Relaxed structures: PbHfO2S

Hydrostatic pressure was applied to PbHfO2S. The atoms and the lattice relaxed at each pressure.

PbHfO2S (P4/mmm), unstable to distortion according to a learned potential, relaxed in LDA (ABINIT):
{"group": "P4/mmm", "cell": {"a": 4.047, "c": 5.051}, "sites": [["Hf", "1d", 0.5, 0.5, 0.5], ["O", "2e", 0, 0.5, 0.5], ["Pb", "1a", 0, 0, 0], ["S", "1c", 0.5, 0.5, 0]]}

PbHfO2S (P4/mmm), at 3 GPa, relaxed in LDA (ABINIT):
{"group": "P4/mmm", "cell": {"a": 4.026, "c": 4.995}, "sites": [["Hf", "1d", 0.5, 0.5, 0.5], ["O", "2e", 0, 0.5, 0.5], ["Pb", "1a", 0, 0, 0], ["S", "1c", 0.5, 0.5, 0]]}

PbHfO2S (P4/mmm), at 6 GPa, relaxed in LDA (ABINIT):
{"group": "P4/mmm", "cell": {"a": 4.007, "c": 4.945}, "sites": [["Hf", "1d", 0.5, 0.5, 0.5], ["O", "2e", 0, 0.5, 0.5], ["Pb", "1a", 0, 0, 0], ["S", "1c", 0.5, 0.5, 0]]}

PbHfO2S (P4/mmm), at 9 GPa, relaxed in LDA (ABINIT):
{"group": "P4/mmm", "cell": {"a": 3.989, "c": 4.901}, "sites": [["Hf", "1d", 0.5, 0.5, 0.5], ["O", "2e", 0, 0.5, 0.5], ["Pb", "1a", 0, 0, 0], ["S", "1c", 0.5, 0.5, 0]]}

PbHfO2S (P4/mmm), at 12 GPa, relaxed in LDA (ABINIT):
{"group": "P4/mmm", "cell": {"a": 3.972, "c": 4.862}, "sites": [["Hf", "1d", 0.5, 0.5, 0.5], ["O", "2e", 0, 0.5, 0.5], ["Pb", "1a", 0, 0, 0], ["S", "1c", 0.5, 0.5, 0]]}
